Relaxed structures: InAs

In InAs, one In atom in 18 was replaced by Cu, Ag or Au. All runs used one cell of 36 atoms, in which the atoms and the lattice relaxed.

InAs (P63mc), relaxed in r2SCAN+D3(BJ)-ATM:
{"group": "P6_3mc", "cell": {"a": 4.293, "c": 7.053}, "sites": [["As", "2b", "1/3", "2/3", 0.8749], ["In", "2b", "1/3", "2/3", 0.5005]]}

Cu substituting for In in InAs (P63mc), 1 in 18, relaxed in r2SCAN:
{"group": "R3m", "cell": {"a": 12.81, "c": 21.206}, "sites": [["As", "3a", 0, 0, 0.0029], ["As", "3a", 0, 0, 0.3476], ["As", "3a", 0, 0, 0.6793], ["As", "9b", 0.2024, 0.1012, 0.8499], ["As", "9b", 0.2217, 0.4434, 0.1801], ["As", "9b", 0.2222, 0.4443, 0.8466], ["As", "18c", 0.0008, 0.3325, 0.6805], ["Cu", "3a", 0, 0, 0.8902], ["In", "3a", 0, 0, 0.2236], ["In", "3a", 0, 0, 0.555], ["In", "9b", 0.2155, 0.1078, 0.055], ["In", "9b", 0.2203, 0.1101, 0.7256], ["In", "9b", 0.2215, 0.4429, 0.0553], ["In", "18c", 0.0052, 0.3371, 0.5556]]}

Cu substituting for In in InAs (P63mc), 1 in 18, relaxed in PBEsol:
{"group": "R3m", "cell": {"a": 12.752, "c": 21.115}, "sites": [["As", "3a", 0, 0, 0.002], ["As", "3a", 0, 0, 0.3477], ["As", "3a", 0, 0, 0.6793], ["As", "9b", 0.201, 0.1005, 0.8503], ["As", "9b", 0.2216, 0.4433, 0.18], ["As", "9b", 0.2221, 0.4442, 0.8467], ["As", "18c", 0.0009, 0.3324, 0.6804], ["Cu", "3a", 0, 0, 0.8901], ["In", "3a", 0, 0, 0.2238], ["In", "3a", 0, 0, 0.5548], ["In", "9b", 0.2151, 0.1075, 0.0551], ["In", "9b", 0.2202, 0.1101, 0.726], ["In", "9b", 0.2213, 0.4426, 0.0551], ["In", "18c", 0.0056, 0.3371, 0.5555]]}

Cu substituting for In in InAs (P63mc), 1 in 18, relaxed in r2SCAN+D3(BJ)-ATM:
{"group": "R3m", "cell": {"a": 12.757, "c": 21.128}, "sites": [["As", "3a", 0, 0, 0.0028], ["As", "3a", 0, 0, 0.3476], ["As", "3a", 0, 0, 0.6793], ["As", "9b", 0.2023, 0.1011, 0.8499], ["As", "9b", 0.2217, 0.4433, 0.1801], ["As", "9b", 0.2221, 0.4443, 0.8466], ["As", "18c", 0.0008, 0.3325, 0.6804], ["Cu", "3a", 0, 0, 0.8902], ["In", "3a", 0, 0, 0.2237], ["In", "3a", 0, 0, 0.5549], ["In", "9b", 0.2154, 0.1077, 0.0551], ["In", "9b", 0.2203, 0.1101, 0.7257], ["In", "9b", 0.2214, 0.4428, 0.0553], ["In", "18c", 0.0053, 0.3371, 0.5556]]}

Ag substituting for In in InAs (P63mc), 1 in 18, relaxed in r2SCAN:
{"group": "R3m", "cell": {"a": 12.865, "c": 21.302}, "sites": [["Ag", "3a", 0, 0, 0.8896], ["As", "3a", 0, 0, 0.0098], ["As", "3a", 0, 0, 0.3475], ["As", "3a", 0, 0, 0.6801], ["As", "9b", 0.2154, 0.1077, 0.8466], ["As", "9b", 0.2219, 0.4437, 0.8479], ["As", "9b", 0.222, 0.444, 0.1801], ["As", "18c", 0.0017, 0.334, 0.6803], ["In", "3a", 0, 0, 0.2234], ["In", "3a", 0, 0, 0.5557], ["In", "9b", 0.2172, 0.1086, 0.0568], ["In", "9b", 0.2217, 0.4435, 0.0553], ["In", "9b", 0.2219, 0.4437, 0.3899], ["In", "18c", 0.0035, 0.3355, 0.5558]]}

Ag substituting for In in InAs (P63mc), 1 in 18, relaxed in PBEsol:
{"group": "R3m", "cell": {"a": 12.807, "c": 21.222}, "sites": [["Ag", "3a", 0, 0, 0.8894], ["As", "3a", 0, 0, 0.0085], ["As", "3a", 0, 0, 0.3476], ["As", "3a", 0, 0, 0.6801], ["As", "9b", 0.2136, 0.1068, 0.8469], ["As", "9b", 0.2218, 0.4437, 0.8479], ["As", "9b", 0.222, 0.444, 0.18], ["As", "18c", 0.0019, 0.3341, 0.6803], ["In", "3a", 0, 0, 0.2235], ["In", "3a", 0, 0, 0.5557], ["In", "9b", 0.2167, 0.1083, 0.0569], ["In", "9b", 0.2217, 0.4433, 0.0553], ["In", "9b", 0.2219, 0.4437, 0.39], ["In", "18c", 0.0038, 0.3355, 0.5558]]}

Ag substituting for In in InAs (P63mc), 1 in 18, relaxed in r2SCAN+D3(BJ)-ATM:
{"group": "R3m", "cell": {"a": 12.812, "c": 21.224}, "sites": [["Ag", "3a", 0, 0, 0.8896], ["As", "3a", 0, 0, 0.0097], ["As", "3a", 0, 0, 0.3475], ["As", "3a", 0, 0, 0.68], ["As", "9b", 0.2152, 0.1076, 0.8466], ["As", "9b", 0.2218, 0.4437, 0.8479], ["As", "9b", 0.222, 0.444, 0.18], ["As", "18c", 0.0018, 0.334, 0.6802], ["In", "3a", 0, 0, 0.2234], ["In", "3a", 0, 0, 0.5556], ["In", "9b", 0.2172, 0.1086, 0.0569], ["In", "9b", 0.2217, 0.4434, 0.0553], ["In", "9b", 0.2219, 0.4437, 0.3899], ["In", "18c", 0.0036, 0.3355, 0.5558]]}

Au substituting for In in InAs (P63mc), 1 in 18, relaxed in r2SCAN:
{"group": "R3m", "cell": {"a": 12.857, "c": 21.294}, "sites": [["As", "3a", 0, 0, 0.0094], ["As", "3a", 0, 0, 0.3474], ["As", "3a", 0, 0, 0.6796], ["As", "9b", 0.2119, 0.106, 0.8472], ["As", "9b", 0.2219, 0.4438, 0.8476], ["As", "9b", 0.2219, 0.4438, 0.1801], ["As", "18c", 0.0013, 0.3337, 0.6803], ["Au", "3a", 0, 0, 0.8909], ["In", "3a", 0, 0, 0.2233], ["In", "3a", 0, 0, 0.5552], ["In", "9b", 0.2182, 0.1091, 0.0565], ["In", "9b", 0.2217, 0.4435, 0.0554], ["In", "9b", 0.222, 0.111, 0.7233], ["In", "18c", 0.0036, 0.3358, 0.5558]]}

Au substituting for In in InAs (P63mc), 1 in 18, relaxed in PBEsol:
{"group": "R3m", "cell": {"a": 12.806, "c": 21.271}, "sites": [["As", "3a", 0, 0, 0.0081], ["As", "3a", 0, 0, 0.3476], ["As", "3a", 0, 0, 0.6795], ["As", "9b", 0.211, 0.1055, 0.8471], ["As", "9b", 0.222, 0.4439, 0.18], ["As", "9b", 0.222, 0.444, 0.8475], ["As", "18c", 0.0015, 0.3339, 0.6803], ["Au", "3a", 0, 0, 0.8902], ["In", "3a", 0, 0, 0.2238], ["In", "3a", 0, 0, 0.5554], ["In", "9b", 0.2177, 0.1088, 0.0567], ["In", "9b", 0.2217, 0.4435, 0.0555], ["In", "9b", 0.2221, 0.111, 0.7231], ["In", "18c", 0.0035, 0.336, 0.5561]]}

Au substituting for In in InAs (P63mc), 1 in 18, relaxed in r2SCAN+D3(BJ)-ATM:
{"group": "R3m", "cell": {"a": 12.804, "c": 21.215}, "sites": [["As", "3a", 0, 0, 0.0095], ["As", "3a", 0, 0, 0.3474], ["As", "3a", 0, 0, 0.6795], ["As", "9b", 0.2119, 0.1059, 0.8472], ["As", "9b", 0.2219, 0.4438, 0.8476], ["As", "9b", 0.2219, 0.4438, 0.18], ["As", "18c", 0.0014, 0.3337, 0.6802], ["Au", "3a", 0, 0, 0.8911], ["In", "3a", 0, 0, 0.2234], ["In", "3a", 0, 0, 0.5552], ["In", "9b", 0.2183, 0.1091, 0.0566], ["In", "9b", 0.2217, 0.4434, 0.0553], ["In", "9b", 0.222, 0.111, 0.7232], ["In", "18c", 0.0037, 0.3358, 0.5558]]}
